Relaxed structures: MgYAlGe2

The amount of Li in MgYAlGe2 was varied, by putting it in place of one Mg atom in cells of 45 and 20 atoms. In each cell the atoms and the lattice relaxed.

MgYAlGe2 (P3m1), relaxed in r2SCAN+SOC:
{"group": "P3m1", "cell": {"a": 4.263, "c": 6.912}, "sites": [["Al", "1c", "2/3", "1/3", 0.6212], ["Ge", "1b", "1/3", "2/3", 0.7503], ["Ge", "1c", "2/3", "1/3", 0.2403], ["Mg", "1b", "1/3", "2/3", 0.3577], ["Y", "1a", 0, 0, 0.0011]]}

MgYAlGe2 (P3m1), relaxed in HSE12:
{"group": "P3m1", "cell": {"a": 4.265, "c": 6.896}, "sites": [["Al", "1c", "2/3", "1/3", 0.6212], ["Ge", "1b", "1/3", "2/3", 0.7513], ["Ge", "1c", "2/3", "1/3", 0.2402], ["Mg", "1b", "1/3", "2/3", 0.3565], ["Y", "1a", 0, 0, 0.0015]]}

Li substituting for Mg in MgYAlGe2 (P3m1), 11.1% Li, relaxed in r2SCAN:
{"group": "R3m", "cell": {"a": 12.754, "c": 20.757}, "sites": [["Al", "9b", 0.109, 0.218, 0.9058], ["Al", "9b", 0.1106, 0.5553, 0.9047], ["Al", "9b", 0.1108, 0.5554, 0.2374], ["Ge", "3a", 0, 0, 0.195], ["Ge", "3a", 0, 0, 0.5268], ["Ge", "3a", 0, 0, 0.8603], ["Ge", "9b", 0.1085, 0.217, 0.0306], ["Ge", "9b", 0.1106, 0.5553, 0.0312], ["Ge", "9b", 0.1107, 0.5554, 0.3638], ["Ge", "18c", 0.0004, 0.3344, 0.5276], ["Li", "3a", 0, 0, 0.9896], ["Mg", "3a", 0, 0, 0.3256], ["Mg", "3a", 0, 0, 0.6578], ["Mg", "18c", 0.0008, 0.3355, 0.6585], ["Y", "9b", 0.2202, 0.1101, 0.1101], ["Y", "9b", 0.221, 0.1105, 0.7777], ["Y", "9b", 0.2212, 0.4424, 0.1107]]}

Li substituting for Mg in MgYAlGe2 (P3m1), 11.1% Li, relaxed in PBEsol:
{"group": "R3m", "cell": {"a": 12.711, "c": 20.464}, "sites": [["Al", "9b", 0.109, 0.2181, 0.5714], ["Al", "9b", 0.1106, 0.5553, 0.5705], ["Al", "9b", 0.1108, 0.5554, 0.9031], ["Ge", "3a", 0, 0, 0.1915], ["Ge", "3a", 0, 0, 0.5252], ["Ge", "3a", 0, 0, 0.8602], ["Ge", "9b", 0.1076, 0.2153, 0.6984], ["Ge", "9b", 0.1105, 0.5553, 0.6994], ["Ge", "9b", 0.1107, 0.5553, 0.0318], ["Ge", "18c", 0.0004, 0.3345, 0.1926], ["Li", "3a", 0, 0, 0.6562], ["Mg", "3a", 0, 0, 0.3249], ["Mg", "3a", 0, 0, 0.993], ["Mg", "18c", 0.0009, 0.3359, 0.3259], ["Y", "9b", 0.2206, 0.1103, 0.7777], ["Y", "9b", 0.221, 0.442, 0.7779], ["Y", "9b", 0.2211, 0.1105, 0.445]]}

Li substituting for Mg in MgYAlGe2 (P3m1), 11.1% Li, relaxed in r2SCAN+SOC:
{"group": "R3m", "cell": {"a": 12.755, "c": 20.755}, "sites": [["Al", "9b", 0.109, 0.218, 0.9058], ["Al", "9b", 0.1106, 0.5553, 0.9047], ["Al", "9b", 0.1108, 0.5554, 0.2374], ["Ge", "3a", 0, 0, 0.195], ["Ge", "3a", 0, 0, 0.5268], ["Ge", "3a", 0, 0, 0.8603], ["Ge", "9b", 0.1086, 0.2171, 0.0307], ["Ge", "9b", 0.1106, 0.5553, 0.0312], ["Ge", "9b", 0.1107, 0.5554, 0.3638], ["Ge", "18c", 0.0004, 0.3344, 0.5276], ["Li", "3a", 0, 0, 0.9897], ["Mg", "3a", 0, 0, 0.3256], ["Mg", "3a", 0, 0, 0.6578], ["Mg", "18c", 0.0008, 0.3355, 0.6585], ["Y", "9b", 0.2201, 0.1101, 0.1101], ["Y", "9b", 0.221, 0.1105, 0.7777], ["Y", "9b", 0.2212, 0.4424, 0.1106]]}

Li substituting for Mg in MgYAlGe2 (P3m1), 11.1% Li, relaxed in HSE12:
{"group": "R3m", "cell": {"a": 12.761, "c": 20.697}, "sites": [["Al", "9b", 0.109, 0.218, 0.5723], ["Al", "9b", 0.1106, 0.5553, 0.5713], ["Al", "9b", 0.1108, 0.5554, 0.9038], ["Ge", "3a", 0, 0, 0.1931], ["Ge", "3a", 0, 0, 0.5267], ["Ge", "3a", 0, 0, 0.8616], ["Ge", "9b", 0.1082, 0.2164, 0.6973], ["Ge", "9b", 0.1105, 0.5552, 0.6981], ["Ge", "9b", 0.1107, 0.5553, 0.0305], ["Ge", "18c", 0.0004, 0.3344, 0.194], ["Li", "3a", 0, 0, 0.6563], ["Mg", "3a", 0, 0, 0.3248], ["Mg", "3a", 0, 0, 0.9929], ["Mg", "18c", 0.0009, 0.3357, 0.3257], ["Y", "9b", 0.2201, 0.1101, 0.7767], ["Y", "9b", 0.2209, 0.1105, 0.4442], ["Y", "9b", 0.2211, 0.4421, 0.7772]]}

Li substituting for Mg in MgYAlGe2 (P3m1), 11.1% Li, relaxed in HSE06:
{"group": "R3m", "cell": {"a": 12.774, "c": 20.708}, "sites": [["Al", "9b", 0.109, 0.218, 0.9056], ["Al", "9b", 0.1106, 0.5553, 0.9045], ["Al", "9b", 0.1108, 0.5554, 0.2371], ["Ge", "3a", 0, 0, 0.1948], ["Ge", "3a", 0, 0, 0.5262], ["Ge", "3a", 0, 0, 0.8598], ["Ge", "9b", 0.1081, 0.2163, 0.0308], ["Ge", "9b", 0.1105, 0.5552, 0.0316], ["Ge", "9b", 0.1107, 0.5553, 0.364], ["Ge", "18c", 0.0004, 0.3345, 0.5272], ["Li", "3a", 0, 0, 0.9897], ["Mg", "3a", 0, 0, 0.3262], ["Mg", "3a", 0, 0, 0.6582], ["Mg", "18c", 0.0009, 0.3358, 0.659], ["Y", "9b", 0.2202, 0.1101, 0.1102], ["Y", "9b", 0.221, 0.1105, 0.7776], ["Y", "9b", 0.2211, 0.4421, 0.1106]]}

Li substituting for Mg in MgYAlGe2 (P3m1), 25% Li, relaxed in r2SCAN:
20
Lattice="-4.2427 0.0027 -6.9026 4.2427 0.0027 -6.9026 4.2427 -7.3438 0.0029" pbc="T T T"
Li 4.243 -4.892 -11.279
Mg 2.144 -1.208 -11.341
Al 2.159 -6.096 -9.544
Al 0 -2.441 -9.52
Ge 0 -4.898 -8.642
Ge 4.243 -4.893 -8.601
Ge -2.125 -1.217 -8.623
Ge 2.125 -1.217 -8.623
Y 0 -7.322 -6.894
Y 4.243 -7.337 -6.878
Y -2.109 -3.681 -6.891
Y 2.109 -3.681 -6.891
Ge 2.068 -6.09 -5.232
Ge 6.418 -6.09 -5.232
Ge 0 -2.506 -5.233
Ge 4.243 -2.443 -5.242
Mg 4.243 -4.919 -4.448
Mg 2.099 -1.21 -4.438
Al 2.083 -6.098 -2.641
Al 0 -2.489 -2.637

Li substituting for Mg in MgYAlGe2 (P3m1), 25% Li, relaxed in PBEsol:
20
Lattice="-4.227 0.0029 -6.8073 4.227 0.0029 -6.8073 4.227 -7.3156 0.0031" pbc="T T T"
Mg 2.14 -1.2 -11.201
Li 4.227 -4.873 -11.122
Al 2.15 -6.072 -9.393
Al 0 -2.431 -9.375
Ge 0 -4.879 -8.49
Ge -2.117 -1.21 -8.47
Ge 2.117 -1.21 -8.47
Ge 4.227 -4.876 -8.444
Y 0 -7.298 -6.814
Y 4.227 -7.31 -6.788
Y -2.103 -3.664 -6.812
Y 2.103 -3.664 -6.812
Ge 2.045 -6.058 -5.185
Ge 6.409 -6.058 -5.185
Ge 0 -2.513 -5.185
Ge 4.227 -2.433 -5.197
Mg 4.227 -4.905 -4.405
Mg 2.087 -1.203 -4.394
Al 2.077 -6.075 -2.586
Al 0 -2.478 -2.581

Li substituting for Mg in MgYAlGe2 (P3m1), 25% Li, relaxed in r2SCAN+SOC:
20
Lattice="-4.2418 0.0019 -6.9036 4.2418 0.0019 -6.9036 4.2418 -7.3436 0.002" pbc="T T T"
Y 2.132 -3.68 -13.796
Li 4.242 -4.893 -11.281
Mg 2.144 -1.209 -11.343
Al 2.159 -6.097 -9.546
Al 0 -2.443 -9.521
Ge 0 -4.899 -8.643
Ge 4.242 -4.894 -8.604
Ge -2.125 -1.218 -8.624
Ge 2.125 -1.218 -8.624
Y 0 -7.323 -6.895
Y 4.242 -7.337 -6.88
Y 2.109 -3.682 -6.892
Ge 2.068 -6.09 -5.233
Ge 6.416 -6.09 -5.233
Ge 0 -2.506 -5.235
Ge 4.242 -2.444 -5.241
Mg 4.242 -4.92 -4.448
Mg 2.098 -1.211 -4.439
Al 2.083 -6.099 -2.643
Al 0 -2.489 -2.639

Li substituting for Mg in MgYAlGe2 (P3m1), 25% Li, relaxed in HSE12:
20
Lattice="-4.2457 0.0032 -6.8817 4.2457 0.0032 -6.8817 4.2457 -7.346 0.0035" pbc="T T T"
Y 2.135 -3.678 -13.751
Mg 2.148 -1.206 -11.319
Li 4.246 -4.894 -11.245
Al 2.161 -6.096 -9.511
Al 0 -2.441 -9.489
Ge 0 -4.898 -8.612
Ge 4.246 -4.895 -8.567
Ge -2.127 -1.216 -8.59
Ge 2.127 -1.216 -8.59
Y 0 -7.324 -6.871
Y 2.111 -3.681 -6.869
Y 4.246 -7.338 -6.849
Ge 2.063 -6.088 -5.217
Ge 6.428 -6.088 -5.217
Ge 0 -2.514 -5.219
Ge 4.246 -2.443 -5.228
Mg 4.246 -4.924 -4.448
Mg 2.097 -1.209 -4.437
Al 2.085 -6.1 -2.629
Al 0 -2.489 -2.625

Li substituting for Mg in MgYAlGe2 (P3m1), 25% Li, relaxed in HSE06:
20
Lattice="-4.2497 0.0032 -6.8857 4.2497 0.0032 -6.8857 4.2497 -7.3536 0.0034" pbc="T T T"
Li 4.25 -4.899 -11.251
Mg 2.15 -1.207 -11.325
Al 2.163 -6.103 -9.515
Al 0 -2.443 -9.493
Ge 0 -4.904 -8.613
Ge 4.25 -4.9 -8.569
Ge -2.129 -1.217 -8.592
Ge 2.129 -1.217 -8.592
Y 0 -7.332 -6.877
Y 4.25 -7.346 -6.854
Y -2.113 -3.685 -6.875
Y 2.113 -3.685 -6.875
Ge 2.064 -6.093 -5.223
Ge 6.436 -6.093 -5.223
Ge 0 -2.518 -5.225
Ge 4.25 -2.446 -5.234
Mg 4.25 -4.929 -4.45
Mg 2.099 -1.21 -4.44
Al 2.087 -6.106 -2.63
Al 0 -2.492 -2.625
